Relaxed structures: Sr9Sn3O2

The amount of Ca in Sr9Sn3O2 was varied, by putting it in place of one Sr atom (14-fold site) in cells of 42 and 14 atoms. In each cell the atoms and the lattice relaxed.

Sr9Sn3O2 (P-3m1), relaxed in B3LYP:
{"group": "P-3m1", "cell": {"a": 7.453, "c": 9.131}, "sites": [["O", "2d", "1/3", "2/3", 0.1632], ["Sn", "1a", 0, 0, 0], ["Sn", "2d", "1/3", "2/3", 0.6681], ["Sr", "3e", 0, 0.5, 0], ["Sr", "6i", 0.1707, 0.3414, 0.3272]]}

Ca substituting for Sr (14-fold site) in Sr9Sn3O2 (P-3m1), 3.7% Ca, relaxed in HSE06:
{"group": "P-1", "cell": {"a": 11.656, "b": 11.679, "c": 11.684, "alpha": 66.35, "beta": 66.28, "gamma": 66.44}, "sites": [["Ca", "1f", 0.5, 0, 0.5], ["O", "2i", 0.054, 0.3885, 0.7214], ["O", "2i", 0.2897, 0.9486, 0.6066], ["O", "2i", 0.3874, 0.7211, 0.0554], ["Sn", "1a", 0, 0, 0], ["Sn", "2i", 0.1095, 0.7783, 0.4445], ["Sn", "2i", 0.2235, 0.5571, 0.8884], ["Sn", "2i", 0.3338, 0.3322, 0.3336], ["Sn", "2i", 0.4438, 0.1102, 0.7768], ["Sr", "1e", 0.5, 0.5, 0], ["Sr", "1g", 0, 0.5, 0.5], ["Sr", "2i", 0.0563, 0.3948, 0.2231], ["Sr", "2i", 0.0652, 0.8916, 0.715], ["Sr", "2i", 0.106, 0.2789, 0.9395], ["Sr", "2i", 0.1656, 0.6686, 0.1659], ["Sr", "2i", 0.1728, 0.1679, 0.6633], ["Sr", "2i", 0.231, 0.0552, 0.3921], ["Sr", "2i", 0.2684, 0.448, 0.6173], ["Sr", "2i", 0.2768, 0.9379, 0.1106], ["Sr", "2i", 0.3377, 0.8353, 0.8304], ["Sr", "2i", 0.3945, 0.7317, 0.5539], ["Sr", "2i", 0.3963, 0.2248, 0.0474], ["Sr", "2i", 0.4395, 0.6121, 0.2736]]}

Ca substituting for Sr (14-fold site) in Sr9Sn3O2 (P-3m1), 3.7% Ca, relaxed in PBEsol:
{"group": "P-1", "cell": {"a": 11.494, "b": 11.544, "c": 11.557, "alpha": 66.32, "beta": 66.2, "gamma": 66.53}, "sites": [["Ca", "1f", 0.5, 0, 0.5], ["O", "2i", 0.0543, 0.3884, 0.7211], ["O", "2i", 0.2896, 0.9487, 0.6069], ["O", "2i", 0.3877, 0.7211, 0.055], ["Sn", "1a", 0, 0, 0], ["Sn", "2i", 0.1099, 0.7786, 0.4447], ["Sn", "2i", 0.2231, 0.557, 0.8882], ["Sn", "2i", 0.3336, 0.3324, 0.3337], ["Sn", "2i", 0.4443, 0.1106, 0.7768], ["Sr", "1e", 0.5, 0.5, 0], ["Sr", "1g", 0, 0.5, 0.5], ["Sr", "2i", 0.0554, 0.3946, 0.2233], ["Sr", "2i", 0.0649, 0.8917, 0.7159], ["Sr", "2i", 0.1067, 0.2789, 0.9395], ["Sr", "2i", 0.1657, 0.6685, 0.1659], ["Sr", "2i", 0.1727, 0.1679, 0.6635], ["Sr", "2i", 0.23, 0.055, 0.3924], ["Sr", "2i", 0.2695, 0.4478, 0.6163], ["Sr", "2i", 0.2773, 0.9382, 0.1105], ["Sr", "2i", 0.3378, 0.8353, 0.8305], ["Sr", "2i", 0.3938, 0.7313, 0.5543], ["Sr", "2i", 0.3952, 0.2247, 0.0485], ["Sr", "2i", 0.4403, 0.6124, 0.2732]]}

Ca substituting for Sr (14-fold site) in Sr9Sn3O2 (P-3m1), 3.7% Ca, relaxed in r2SCAN:
{"group": "P-1", "cell": {"a": 11.647, "b": 11.671, "c": 11.677, "alpha": 66.35, "beta": 66.27, "gamma": 66.44}, "sites": [["Ca", "1f", 0.5, 0, 0.5], ["O", "2i", 0.054, 0.3883, 0.7213], ["O", "2i", 0.2901, 0.9488, 0.6066], ["O", "2i", 0.3873, 0.721, 0.0552], ["Sn", "1a", 0, 0, 0], ["Sn", "2i", 0.1096, 0.7783, 0.4445], ["Sn", "2i", 0.2234, 0.557, 0.8884], ["Sn", "2i", 0.3338, 0.3322, 0.3337], ["Sn", "2i", 0.4439, 0.1102, 0.7769], ["Sr", "1e", 0.5, 0.5, 0], ["Sr", "1g", 0, 0.5, 0.5], ["Sr", "2i", 0.0565, 0.3944, 0.2231], ["Sr", "2i", 0.0654, 0.8917, 0.7146], ["Sr", "2i", 0.1057, 0.2788, 0.94], ["Sr", "2i", 0.1655, 0.6687, 0.1659], ["Sr", "2i", 0.173, 0.1681, 0.6632], ["Sr", "2i", 0.2311, 0.0553, 0.3917], ["Sr", "2i", 0.2685, 0.4484, 0.6177], ["Sr", "2i", 0.2764, 0.9382, 0.1108], ["Sr", "2i", 0.3379, 0.8352, 0.8303], ["Sr", "2i", 0.395, 0.7315, 0.5536], ["Sr", "2i", 0.396, 0.2247, 0.0471], ["Sr", "2i", 0.4392, 0.6119, 0.2739]]}

Ca substituting for Sr (14-fold site) in Sr9Sn3O2 (P-3m1), 3.7% Ca, relaxed in B3LYP:
{"group": "P-1", "cell": {"a": 11.75, "b": 11.77, "c": 11.775, "alpha": 66.38, "beta": 66.29, "gamma": 66.45}, "sites": [["Ca", "1f", 0.5, 0, 0.5], ["O", "2i", 0.0538, 0.3887, 0.7219], ["O", "2i", 0.2908, 0.9488, 0.6058], ["O", "2i", 0.3872, 0.7213, 0.0559], ["Sn", "1a", 0, 0, 0], ["Sn", "2i", 0.1093, 0.7784, 0.4447], ["Sn", "2i", 0.2236, 0.5572, 0.8883], ["Sn", "2i", 0.3339, 0.3322, 0.3335], ["Sn", "2i", 0.4438, 0.1101, 0.7769], ["Sr", "1e", 0.5, 0.5, 0], ["Sr", "1g", 0, 0.5, 0.5], ["Sr", "2i", 0.0584, 0.3944, 0.2219], ["Sr", "2i", 0.0656, 0.8908, 0.7133], ["Sr", "2i", 0.105, 0.278, 0.9408], ["Sr", "2i", 0.1653, 0.6692, 0.1657], ["Sr", "2i", 0.1737, 0.1682, 0.6627], ["Sr", "2i", 0.2324, 0.0561, 0.3906], ["Sr", "2i", 0.2676, 0.45, 0.6193], ["Sr", "2i", 0.275, 0.9383, 0.1118], ["Sr", "2i", 0.3382, 0.8355, 0.8301], ["Sr", "2i", 0.3966, 0.2241, 0.0453], ["Sr", "2i", 0.3973, 0.7317, 0.5524], ["Sr", "2i", 0.4383, 0.6112, 0.275]]}

Ca substituting for Sr (14-fold site) in Sr9Sn3O2 (P-3m1), 11.1% Ca, relaxed in HSE06:
{"group": "C2/m", "cell": {"a": 12.657, "b": 7.374, "c": 9.009, "beta": 90.56}, "sites": [["Ca", "2b", 0, 0.5, 0], ["O", "4i", 0.158, 0.5, 0.1573], ["Sn", "2a", 0, 0, 0], ["Sn", "4i", 0.1683, 0.5, 0.6708], ["Sr", "4e", 0.25, 0.25, 0], ["Sr", "4i", 0.1807, 0, 0.662], ["Sr", "8j", 0.0765, 0.2553, 0.3188]]}

Ca substituting for Sr (14-fold site) in Sr9Sn3O2 (P-3m1), 11.1% Ca, relaxed in PBEsol:
{"group": "C2/m", "cell": {"a": 12.489, "b": 7.294, "c": 8.904, "beta": 90.77}, "sites": [["Ca", "2b", 0, 0.5, 0], ["O", "4i", 0.1582, 0.5, 0.157], ["Sn", "2a", 0, 0, 0], ["Sn", "4i", 0.1683, 0.5, 0.6701], ["Sr", "4e", 0.25, 0.25, 0], ["Sr", "4i", 0.1801, 0, 0.6621], ["Sr", "8j", 0.0769, 0.2551, 0.3194]]}

Ca substituting for Sr (14-fold site) in Sr9Sn3O2 (P-3m1), 11.1% Ca, relaxed in r2SCAN:
{"group": "C2/m", "cell": {"a": 12.641, "b": 7.367, "c": 9.003, "beta": 90.58}, "sites": [["Ca", "2b", 0, 0.5, 0], ["O", "4i", 0.1578, 0.5, 0.1567], ["Sn", "2a", 0, 0, 0], ["Sn", "4i", 0.1683, 0.5, 0.6707], ["Sr", "4e", 0.25, 0.25, 0], ["Sr", "4i", 0.1811, 0, 0.6612], ["Sr", "8j", 0.0761, 0.2549, 0.3187]]}

Ca substituting for Sr (14-fold site) in Sr9Sn3O2 (P-3m1), 11.1% Ca, relaxed in B3LYP:
{"group": "C2/m", "cell": {"a": 12.759, "b": 7.433, "c": 9.085, "beta": 90.56}, "sites": [["Ca", "2b", 0, 0.5, 0], ["O", "4i", 0.1567, 0.5, 0.1573], ["Sn", "2a", 0, 0, 0], ["Sn", "4i", 0.1686, 0.5, 0.6717], ["Sr", "4e", 0.25, 0.25, 0], ["Sr", "4i", 0.1838, 0, 0.657], ["Sr", "8j", 0.0734, 0.254, 0.3167]]}
